Relaxed structures: AlNbO4

Biaxial strain was applied to AlNbO4 in the (100) plane. Positive strain is tensile. Indices refer to the conventional cell of the ordered crystal (Pnc2). The atoms and the rest of the lattice relaxed, so that the only stress is the imposed one.

AlNbO4 (Pnc2), -0.75% biaxial strain in the (100) plane, relaxed in PBEsol (Quantum ESPRESSO):
{"group": "Pnc2", "cell": {"a": 4.85, "b": 4.568, "c": 5.408}, "sites": [["Al", "2b", 0.5, 0, 0.8365], ["Nb", "2a", 0, 0, 0.1927], ["O", "4c", 0.1825, 0.2162, 0.8813], ["O", "4c", 0.3252, 0.7346, 0.6041]]}

AlNbO4 (Pnc2), -1.5% biaxial strain in the (100) plane, relaxed in PBEsol (Quantum ESPRESSO):
{"group": "Pnc2", "cell": {"a": 4.874, "b": 4.534, "c": 5.367}, "sites": [["Al", "2b", 0.5, 0, 0.837], ["Nb", "2a", 0, 0, 0.1924], ["O", "4c", 0.1835, 0.2161, 0.8817], ["O", "4c", 0.3248, 0.7357, 0.6036]]}

AlNbO4 (Pnc2), -2.25% biaxial strain in the (100) plane, relaxed in PBEsol (Quantum ESPRESSO):
{"group": "Pnc2", "cell": {"a": 4.899, "b": 4.499, "c": 5.326}, "sites": [["Al", "2b", 0.5, 0, 0.8375], ["Nb", "2a", 0, 0, 0.1923], ["O", "4c", 0.1846, 0.216, 0.882], ["O", "4c", 0.3243, 0.7369, 0.6031]]}

AlNbO4 (Pnc2), -2.25% biaxial strain in the (100) plane, other dimensions held, relaxed in PBEsol (Quantum ESPRESSO):
{"group": "Pnc2", "cell": {"a": 4.825, "b": 4.499, "c": 5.326}, "sites": [["Al", "2b", 0.5, 0, 0.8347], ["Nb", "2a", 0, 0, 0.1956], ["O", "4c", 0.1852, 0.2157, 0.8843], ["O", "4c", 0.3238, 0.7392, 0.6005]]}
